Relaxed structures: NbN

Films of NbN with (11-20) faces were cut to different thicknesses. Each has the bulk's composition, and bare surfaces. The in-plane lattice was held at the bulk's, and all atoms relaxed.

The (11-20) surface of NbN (P-6m2), 7.3 Å film, relaxed in LDA:
10
Lattice="2.8398 0 0 0 5.0562 0 0 0 18.8384" pbc="T T F"
Nb 1.42 4.317 6.592
N 0 0.712 6.674
Nb 1.42 1.692 7.939
N 0 3.366 7.946
N 0 0.88 9.419
Nb 1.42 4.228 9.419
Nb 1.42 1.692 10.9
N 0 3.366 10.892
N 0 0.712 12.164
Nb 1.42 4.317 12.246

The (11-20) surface of NbN (P-6m2), 10.2 Å film, relaxed in LDA:
14
Lattice="2.8398 0 0 0 5.0562 0 0 0 21.7576" pbc="T T F"
Nb 1.42 4.31 6.594
N 0 0.705 6.672
Nb 1.42 1.686 7.937
N 0 3.364 7.954
N 0 0.863 9.427
Nb 1.42 4.225 9.421
Nb 1.42 1.705 10.879
N 0 3.384 10.879
N 0 0.863 12.33
Nb 1.42 4.225 12.337
Nb 1.42 1.686 13.82
N 0 3.364 13.803
N 0 0.705 15.085
Nb 1.42 4.31 15.164
